Crystal record: Cs2EuAs5 (Cmc21)

The starting structure is that of K2BaAs5 (Cmc21), with Ba replaced by Eu, and K replaced by Cs.

VASP relaxed the atoms and the lattice in PBE+U, with PBE PAW potentials (As, Cs_sv, Eu), a 520 eV cutoff, Gaussian smearing of 0.1 eV, U = 6 eV on Eu f and 4×4×2 k-points along the computed cell's own vectors. The spins are collinear and spin–orbit coupling is left out, so no moment has an orbital part. An atom's moment is the part within a sphere round it, so the atoms' moments needn't add up to the cell's. In a test, a search of spin orders like the one below ended with antiparallel spins for three in four known antiferromagnets, and with parallel ones for seven in eight ferromagnets.

Computing times, on virtual CPUs of a shared Intel Xeon server
Method | k-points | Work | Runs | Total CPU time
PBE+U (VASP) | 4×4×2 | 1 cell of 16 atoms, relaxed | 6 | 4.8 h
A total includes any relaxation, mostly from another method's geometry, and further runs for band edges, spin states, other properties or references, whose cells and meshes can differ.

The PBE+U formation energy is against the pure elements, each relaxed by the same method, and has no fitted corrections. In a test on known compounds, such values lay typically 0.05 eV per atom from measured enthalpies, and over 0.18 in one case of ten. It doesn't show whether the crystal is stable against other compounds.

The crystal is orthorhombic (Cmc21). Its 16-atom cell in extended XYZ format, in Å:
16
Lattice="4.1499 -5.3523 0 4.1499 5.3523 0 0 0 12.2598" pbc="T T T"
As 2.94 -0.445 3.079
As 5.36 0.445 9.209
As 2.94 0.445 9.209
As 5.36 -0.445 3.079
As 4.15 4.547 5.962
As 4.15 -4.547 12.092
As 2.115 -1.701 5.111
As 6.185 1.701 11.24
As 2.115 1.701 11.24
As 6.185 -1.701 5.111
Cs 4.15 2.924 1.839
Cs 4.15 -2.924 7.969
Cs 4.15 3.898 9.401
Cs 4.15 -3.898 3.271
Eu 4.15 1.043 5.712
Eu 4.15 -1.043 11.841

Spin moments in μB, in the same order of atoms:
PBE+U: 0.00 0.00 0.00 0.00 0.00 0.00 −0.01 0.01 0.01 −0.01 0.00 0.00 0.00 0.00 6.75 −6.75

Property | Method and value
Net spin moment of the 16-atom cell | PBE+U gives 0.00 μB
Formation energy | PBE+U gives −0.476 eV/atom
Volume | PBE+U gives 34.04 Å³ per atom

In PBE+U the state given has antiparallel spins that cancel, and no gap or one of under 0.1 eV. Its spins started with sizes of 7 μB on Eu. The crystal was first relaxed from a start with parallel spins, and one other pattern of signs was then tried at that geometry. That lay 1 meV per atom of Eu below the first state, so it was relaxed in its turn and is the one given. The first had parallel spins, with a net moment of 14.21 μB for this cell. So small a difference leaves the true order open. The relaxation kept the symmetry of the atoms and their starting spins. Any distortions of under 0.02 Å were then averaged out.